Magnetic moments of YFeCo3B (P6/mmm)

The starting structure is Materials Project mp-1101797.

Method
VASP relaxed the atoms and the lattice in PBE, with PBE PAW potentials (B, Fe_pv, Co, Y_sv), a 520 eV cutoff, Gaussian smearing of 0.1 eV and 6×6×4 k-points along the computed cell's own vectors. The spins are collinear and spin–orbit coupling is left out, so no moment has an orbital part. An atom's moment is the part within a sphere round it, so the atoms' moments needn't add up to the cell's. In a test, such moments on V to Ni lay typically 0.2 to 0.4 μB from measured ordered moments. In a test, a search of spin orders like the one below ended with antiparallel spins for three in four known antiferromagnets, and with parallel ones for seven in eight ferromagnets.

Computing times, on virtual CPUs of a shared Intel Xeon server
Method | k-points | Work | Runs | Total CPU time
PBE (VASP) | 6×6×4 | 1 cell of 12 atoms, relaxed | 6 | 7.2 h
A total includes any relaxation, mostly from another method's geometry, and further runs for band edges, spin states, other properties or references, whose cells and meshes can differ.

The PBE formation energy is against the pure elements, each relaxed by the same method, and has no fitted corrections. In a test on known compounds, such values lay typically 0.05 eV per atom from measured enthalpies, and over 0.18 in one case of ten. It doesn't show whether the crystal is stable against other compounds.

Structure
The crystal is hexagonal (P6/mmm). Its 12-atom cell in fractional coordinates:
a, b, c = 5.05, 5.05, 6.784 Å; α, β, γ = 90°, 90°, 120°
B 0.6667 0.3333 0.5
B 0.3333 0.6667 0.5
Fe 0.6667 0.3333 0
Fe 0.3333 0.6667 0
Co 0.5 0.5 0.7118
Co 0.5 0 0.7118
Co 0 0.5 0.7118
Co 0.5 0.5 0.2882
Co 0.5 0 0.2882
Co 0 0.5 0.2882
Y 0 0 0
Y 0 0 0.5

Spin moments in μB, in the same order of atoms:
PBE: −0.04 −0.04 2.63 2.63 0.76 0.76 0.76 0.76 0.76 0.76 −0.20 −0.22

Results
Property | Method and value
Net spin moment of the 12-atom cell | PBE gives 9.01 μB
Formation energy | PBE gives −0.326 eV/atom
Volume | PBE gives 12.49 Å³ per atom

In PBE the state given has parallel spins, and no gap or one of under 0.1 eV. Its spins started with sizes of 3 μB on Fe and 2.5 μB on Co. The crystal was first relaxed from a start with parallel spins, and two other patterns of signs were then tried at that geometry. The first state is the one given. The nearest other had antiparallel spins that cancel, and lay 18 meV per atom of Co or Fe above it. An order that wasn't tried may lie lower. The relaxation kept the symmetry of the atoms and their starting spins. Any distortions of under 0.02 Å were then averaged out.